Computed properties of Ta2Te2Se3S3 (C2)

Ta2Te2Se3S3 was derived from TaTe4 (P4/mcc) by replacing 75% of the Te by Se in an ordered pattern, then making a 2 + 2 superlattice of Se and S (100) planes ({001} on the underlying tetragonal axes).

Method
Structure relaxed by PBEsol in our DFT code. Relaxed separately: the hybrid HSE06 (our DFT code) and the machine-learned potential PET-MAD-S 1.6.

Computing times, on virtual CPUs of a shared AMD EPYC server
Method | k-points | One run
PBEsol (our DFT code) | 6×6×3 | 2.2 min on 2 CPUs
r2SCAN (VASP) | 6×6×3 | not given
HSE12 (our DFT code) | 6×6×3 | 4.3 min on 16 CPUs
HSE06 (our DFT code) | 6×6×3 | 2.9 min on 16 CPUs
PET-MAD-S 1.6 | n/a | under 1 s on 1 CPU
One run is the wall time to compute the 20-atom cell from scratch, at fixed geometry with those k-points, plus any analysis of its bands, orbitals and charges, which differs between methods.

The formation energy's elemental references include the S8 molecule. HSE06 tends to make a metal's bands too wide and its moments too large, so a GGA is often nearer to measurement. The density of states is a broadened average over interpolated bands, and can be 20% or more from the value at the Fermi level itself. The k-mesh alone can make changes of about 3% in the density of states, so its trend here is hardly resolved.

Structure
data_Ta2Te2Se3S3
_symmetry_space_group_name_H-M 'C2'
_symmetry_Int_Tables_number 5
_cell_length_a 8.337
_cell_length_b 8.527
_cell_length_c 12.732
_cell_angle_alpha 90
_cell_angle_beta 90.02
_cell_angle_gamma 90
loop_
_atom_site_label
_atom_site_fract_x
_atom_site_fract_y
_atom_site_fract_z
S1 0.0649 0.7899 0.3788
Se1 0.4154 0.2739 0.1287
S2 0.1119 0.209 0.622
Se2 0.1045 0.2277 0.1276
S3 0.2267 0.0979 0.3773
Se3 0.2664 0.5936 0.1273
Te1 0.223 0.3937 0.3809
Te2 0.2581 0.9039 0.1307
Ta1 0 0.0077 0.5
Ta2 0 0.0027 0
Ta3 0.0038 0.0051 0.7375

Stability
At 0 K, PET-MAD-S 1.6 finds a vibration that is very soft or unstable.

Properties
Property | PBEsol | HSE06 | PET-MAD-S 1.6
Formation energy (eV/atom) | −0.518 | −0.502 | −0.555
Volume per atom (Å³) | 22.63 | 23.35 | 24.12
Bulk modulus (GPa) | n/a | n/a | 31
Density of states within 0.4 eV of E_F (states/eV per atom) | 0.32 | 0.21 | n/a

It has no band gap in PBEsol. It has none in HSE12 or HSE06 either.